Computed properties of MgMn2O3 (Immm)

MgMn2O3 was built from MgCu2O3 (Pmmn) by replacing Cu by Mn.

Method
We optimised the atoms and lattice with plane-wave r2SCAN in our DFT code, keeping the symmetry. For comparison we relaxed it with the hybrid HSE06 (our DFT code).

Computing times, on virtual CPUs of a shared AMD EPYC server
Method | k-points | One run
r2SCAN (our DFT code) | 8×4×10 | 2.3 min on 1 CPU
r2SCAN (VASP) | 8×4×10 | not given
TM (VASP) | 8×4×10 | not given
r2SCAN+rVV10 (our DFT code) | 8×4×10 | 50 s on 2 CPUs
HSE06 (our DFT code) | 8×4×10 | 58 s on 12 CPUs
HSE06 (VASP) | 8×4×10 | not given
PBEsol+DMFT (w2dynamics) | 12×12×12 | not given
One run is the wall time to compute the 12-atom cell from scratch, at fixed geometry with those k-points, plus any analysis of its bands, orbitals and charges, which differs between methods. HSE06 (VASP) takes its exact exchange from every second k-point along each axis. DMFT's k-points and times are for primitive cells, which can have fewer atoms, and one run covers its bands and all the iterations of its loop.

The formation energy's elemental references include antiferromagnetic fcc Mn. Bulk MgMn2O3 was computed with parallel spins. At its relaxed geometry under PBEsol, the lower of two antiparallel starts ends about 150 meV per magnetic atom lower, so the moment, gap and stability given are not the ground state's.

Structure
The crystal is orthorhombic (Immm). Its 12-atom cell in JSON:
{"lattice_angstrom": [[4.3656, 0.0, 0.0], [0.0, 9.3116, 0.0], [0.0, 0.0, 3.0881]], "species": ["O", "O", "O", "O", "O", "O", "Mg", "Mg", "Mn", "Mn", "Mn", "Mn"], "fractional": [[0.0, 0.5, 0.75], [0.5, 0.0, 0.25], [0.0, 0.8423, 0.75], [0.5, 0.6577, 0.25], [0.0, 0.1577, 0.75], [0.5, 0.3423, 0.25], [0.0, 0.0, 0.25], [0.5, 0.5, 0.75], [0.0, 0.3332, 0.25], [0.5, 0.1668, 0.75], [0.0, 0.6668, 0.25], [0.5, 0.8332, 0.75]]}

Properties
Method | Band gap (eV) | Formation energy (eV/atom) | Spin moment per atom (μB) | Volume per atom (Å³)
r2SCAN | 0.51 | −2.198 | 1.67 | 10.46
HSE06 | 1.87 | −2.149 | 1.67 | 10.47

In r2SCAN the valence edge is mainly Mn d and O p; the conduction edge is mainly Mn s and O s. TM typically makes a semiconductor's gap 1.0 eV too narrow. TM in the program VASP disagrees on the band gap, giving 0.00 eV. Local-orbital LDA in the program CP2K disagrees on the band gap, giving 0.00 eV. Dynamical mean-field theory (PBEsol+DMFT in w2dynamics; U = 6.8 eV and J = 0.76 eV on Mn d; a static U of 8 eV on O p) describes the paramagnet at 600 K. Such results depend on U and J, and a gap is typically 0.6 eV off. The paramagnet is an insulator, whose gap is set by a wide band with few states. It has a gap of about 3.4 eV and unscreened d moments of up to 4.8 μB.

Stability
At 0 K, r2SCAN finds no imaginary vibration at the zone centre, though PBEsol in our DFT code finds almost no stiffness against one strain.